Relaxed structures: MnCo

In MnCo, a fraction x of the Co atoms was replaced by Ni. Every composition used one cell of 8 atoms with 4 of these sites, and the atoms and the lattice relaxed.

MnCo (Pmma), relaxed in PBEsol:
{"group": "Pmma", "cell": {"a": 3.882, "b": 2.412, "c": 4.268}, "sites": [["Co", "2e", 0.25, 0, 0.6639], ["Mn", "2f", 0.25, 0.5, 0.163]]}

MnCo (Pmma), relaxed in HSE06:
{"group": "Pmma", "cell": {"a": 3.867, "b": 2.383, "c": 4.275}, "sites": [["Co", "2e", 0.25, 0, 0.661], ["Mn", "2f", 0.25, 0.5, 0.1589]]}

Mn4Co3Ni (Fmm2), relaxed in r2SCAN:
{"group": "Fmm2", "cell": {"a": 4.814, "b": 7.811, "c": 8.62}, "sites": [["Co", "4a", 0, 0, 0.9558], ["Co", "8c", 0, 0.2485, 0.7948], ["Mn", "8b", 0.25, 0.25, 0.046], ["Mn", "8d", 0.2499, 0, 0.2044], ["Ni", "4a", 0, 0, 0.4539]]}

Mn4Co3Ni (Fmm2), relaxed in HSE06:
{"group": "Fmm2", "cell": {"a": 4.752, "b": 7.773, "c": 8.617}, "sites": [["Co", "4a", 0, 0, 0.9545], ["Co", "8c", 0, 0.2498, 0.7961], ["Mn", "8b", 0.25, 0.25, 0.0473], ["Mn", "8d", 0.2481, 0, 0.7028], ["Ni", "4a", 0, 0, 0.4529]]}

Mn2CoNi (C2/m), relaxed in r2SCAN:
{"group": "C2/m", "cell": {"a": 7.847, "b": 4.804, "c": 5.837, "beta": 132.15}, "sites": [["Co", "4i", 0.2033, 0.5, 0.66], ["Mn", "8j", 0.0477, 0.2495, 0.8453], ["Ni", "4i", 0.2051, 0, 0.6562]]}

Mn2CoNi (C2/m), relaxed in HSE06:
{"group": "C2/m", "cell": {"a": 7.823, "b": 4.735, "c": 5.84, "beta": 131.94}, "sites": [["Co", "4i", 0.046, 0.5, 0.3435], ["Mn", "8j", 0.2008, 0.249, 0.1506], ["Ni", "4i", 0.0497, 0, 0.3474]]}

Mn4CoNi3 (Fmm2), not the ground state, relaxed in r2SCAN (doubtful):
{"group": "Fmm2", "cell": {"a": 4.812, "b": 7.866, "c": 8.676}, "sites": [["Co", "4a", 0, 0, 0.9546], ["Mn", "8b", 0.25, 0.25, 0.0485], ["Mn", "8d", 0.2494, 0, 0.201], ["Ni", "4a", 0, 0, 0.4521], ["Ni", "8c", 0, 0.2479, 0.7971]]}

Mn4CoNi3 (Fmm2), not the ground state, relaxed in HSE06 (doubtful):
{"group": "Fmm2", "cell": {"a": 4.748, "b": 7.839, "c": 8.722}, "sites": [["Co", "4a", 0, 0, 0.9526], ["Mn", "8b", 0.25, 0.25, 0.0511], ["Mn", "8d", 0.2491, 0, 0.6983], ["Ni", "4a", 0, 0, 0.4505], ["Ni", "8c", 0, 0.2488, 0.799]]}

MnNi (Pmma), spin-polarized, relaxed in PBEsol:
{"group": "Pmma", "cell": {"a": 3.944, "b": 2.401, "c": 4.334}, "sites": [["Mn", "2e", 0.25, 0, 0.151], ["Ni", "2f", 0.25, 0.5, 0.6551]]}
